Relaxed structures: GaVO4

In GaVO4, every V atom was replaced by P, Nb or Ta. Each began in the structure of GaVO4, and the atoms and the lattice relaxed within its symmetry.

GaPO4 (Pmc21), relaxed in PBE (VASP):
{"group": "Pmc2_1", "cell": {"a": 2.758, "b": 4.586, "c": 9.196}, "sites": [["Ga", "2a", 0, 0.2247, 0.8539], ["O", "2a", 0, 0.1028, 0.2113], ["O", "2a", 0, 0.4882, 0.0517], ["O", "2b", 0.5, 0.0769, 0.9834], ["O", "2b", 0.5, 0.4631, 0.7698], ["P", "2b", 0.5, 0.3059, 0.13]]}

GaPO4 (Pmc21), held on the lattice of GaVO4, relaxed in PBE (VASP):
{"group": "Pmc2_1", "cell": {"a": 2.884, "b": 4.892, "c": 9.755}, "sites": [["Ga", "2a", 0, 0.3129, 0.8733], ["O", "2a", 0, 0.1274, 0.1972], ["O", "2a", 0, 0.4915, 0.5555], ["O", "2b", 0.5, 0.1331, 0.9767], ["O", "2b", 0.5, 0.47, 0.7669], ["P", "2b", 0.5, 0.3116, 0.1304]]}
